Relaxed structures: W3S4Se2

One point defect at a time was put into W3S4Se2: S vacancy (site 3 of 4); W-on-Se antisite (site 2 of 2); W vacancy (next to 5 S and 1 Se). The perfect cell has 27 atoms. Its lattice was held, and the atoms relaxed.

W3S4Se2 (Cm), relaxed in rev-vdW-DF2 (VASP):
{"group": "Cm", "cell": {"a": 12.784, "b": 3.217, "c": 9.765, "beta": 122.19}, "sites": [["S", "2a", 0.1106, 0, 0.4719], ["S", "2a", 0.2732, 0.5, 0.8053], ["S", "2a", 0.4436, 0, 0.1392], ["S", "2a", 0.4944, 0.5, 0.7518], ["Se", "2a", 0.1719, 0.5, 0.0789], ["Se", "2a", 0.3426, 0, 0.4189], ["W", "2a", 0.1643, 0.5, 0.3342], ["W", "2a", 0.3302, 0, 0.6701], ["W", "2a", 0.4944, 0.5, 0.9984]]}

A neutral S vacancy (site 3 of 4) in W3S4Se2 (Cm), 27-atom cell, relaxed in rev-vdW-DF2 (VASP):
26
Lattice="6.3922 4.8248 0.0229 -6.3922 4.8248 -0.0229 1.1604 4.8248 8.2676" pbc="T T T"
W -0.057 3.217 0.006
Se -4.608 6.418 0.648
Se 1.784 4.839 0.671
Se 1.749 8.041 0.664
S -1.479 8.041 1.147
S -1.428 4.789 1.202
S 4.965 6.469 1.225
W 0.4 1.671 2.793
W 0.4 4.762 2.793
W 0.324 8.041 2.763
Se -4.126 8.041 3.445
Se 2.18 6.435 3.458
Se 2.181 9.648 3.458
S -1.045 6.363 3.893
S -1.045 9.72 3.893
W 0.73 3.217 5.461
W 0.709 6.411 5.532
W 0.709 9.671 5.532
S 2.377 4.798 6.223
S 2.37 8.041 6.217
S 2.377 11.284 6.223
S 5.664 9.617 6.617
S -0.728 11.291 6.594
S -0.712 8.041 6.653
W 7.464 9.646 8.28
W 1.072 11.261 8.257

A neutral W-on-Se antisite (site 2 of 2) in W3S4Se2 (Cm), 27-atom cell, spin-polarized, relaxed in rev-vdW-DF2 (VASP):
27
Lattice="6.3922 4.8248 0.0229 -6.3922 4.8248 -0.0229 1.1604 4.8248 8.2676" pbc="T T T"
W -0.112 3.16 0.009
W 6.28 4.881 0.032
W -0.019 6.433 0.012
W -4.434 6.433 0.346
Se 1.804 4.732 0.698
Se 1.804 8.135 0.698
S -1.449 4.853 1.161
S 4.856 6.433 1.188
S -1.449 8.013 1.161
W 0.359 1.608 2.681
W 0.351 4.822 2.788
W 0.351 8.044 2.788
Se -4.205 8.019 3.43
Se 2.187 6.433 3.482
Se 2.187 9.672 3.453
S -1.074 6.433 3.889
S 5.354 8.02 3.919
S -1.038 9.671 3.896
W 0.686 6.433 5.531
W 7.105 8.039 5.582
W 0.713 9.652 5.559
S 2.397 11.258 6.233
S 2.38 4.877 6.258
S 2.38 7.989 6.258
S -0.747 8.043 6.632
S 5.645 9.648 6.655
S -0.715 11.258 6.72

A neutral W vacancy (next to 5 S and 1 Se) in W3S4Se2 (Cm), 27-atom cell, relaxed in rev-vdW-DF2 (VASP):
26
Lattice="6.3922 4.8248 0.0229 -6.3922 4.8248 -0.0229 1.1604 4.8248 8.2676" pbc="T T T"
Se 1.798 8.041 0.649
Se 1.806 4.804 0.687
Se -4.586 6.454 0.664
S -1.452 4.831 1.108
S 4.94 6.427 1.13
S -1.408 8.041 1.095
W 0.307 4.793 2.755
W 6.699 6.464 2.778
W 0.354 8.041 2.759
Se 2.164 6.407 3.477
Se 2.164 9.676 3.477
Se -4.31 8.041 3.59
S 5.266 8.041 3.83
S -1.055 6.43 3.9
S -1.055 9.653 3.9
W 0.711 6.43 5.572
W 0.711 9.652 5.572
S 2.41 4.864 6.239
S 2.397 8.041 6.226
S 2.41 11.218 6.239
S -0.681 11.239 6.632
S -0.708 8.041 6.669
S 5.712 9.668 6.655
W 1.131 4.853 8.219
W 1.131 11.23 8.219
W 1.113 8.041 8.259
